Ag2ZrP2 (P-3m1)

Ag2ZrP2 was derived from Cu2ZrP2 (P-3m1) by replacing Cu by Ag.

How was it computed?
The geometry is from r2SCAN (our DFT code, 500 eV cutoff) under symmetry constraints. Values from PBEsol (our DFT code), the machine-learned potential PET-OMat-S and OFR2 (VASP) follow a separate relaxation.

Computing times, on virtual CPUs of a shared AMD EPYC server
Method | k-points | One run
r2SCAN (our DFT code) | 11×11×6 | 39 s on 1 CPU
r2SCAN (VASP) | 11×11×6 | not given
PBEsol (our DFT code) | 11×11×6 | 28 s on 1 CPU
MS2 (GPAW) | 11×11×6 | not given
OFR2 (VASP) | 11×11×6 | not given
HSE06 (our DFT code) | 9×9×5 | 35 s on 4 CPUs
HSE12s+SOC (our DFT code) | 9×9×5 | 1.7 min on 12 CPUs
PET-OMat-S | n/a | under 1 s on 1 CPU
One run is the wall time to compute the 5-atom cell from scratch, at fixed geometry with those k-points, plus any analysis of its bands, orbitals and charges, which differs between methods.

The formation energy's elemental references include orthorhombic P. OFR2 is an orbital-free form of r2SCAN, made for metals, which takes the density's Laplacian in place of the kinetic energy density. The density of states is a broadened average over interpolated bands, and can be 20% or more from the value at the Fermi level itself.

Where are the atoms?
Trigonal, P-3m1 (No. 164), with a = 4.003 Å, c = 6.656 Å
P 2d (2/3, 1/3, 0.214)
Ag 2d (1/3, 2/3, 0.370)
Zr 1a (0, 0, 0)

What is known of its stability?
At 0 K, r2SCAN finds no imaginary vibration at the zone centre.

What does the calculation predict?
Property | Method and value
Formation energy (eV/atom) | r2SCAN gives −0.512, PBEsol gives −0.472, PET-OMat-S gives −0.439, OFR2 gives −0.478
Volume per atom (Å³) | r2SCAN gives 18.48, PBEsol gives 17.75, PET-OMat-S gives 18.57, OFR2 gives 18.10
Bulk modulus (GPa) | PBEsol gives 121, PET-OMat-S gives 101
Density of states at E_F (states/eV per atom) | r2SCAN gives 0.08, PBEsol gives 0.12, OFR2 gives 0.10
Shear modulus (GPa) | PBEsol gives 52, PET-OMat-S gives 44
Debye temperature from elasticity (K) | PBEsol gives 350, PET-OMat-S gives 325
Highest phonon at Γ (cm⁻¹) | r2SCAN gives 292, PBEsol gives 297, PET-OMat-S gives 274

It has no band gap in r2SCAN.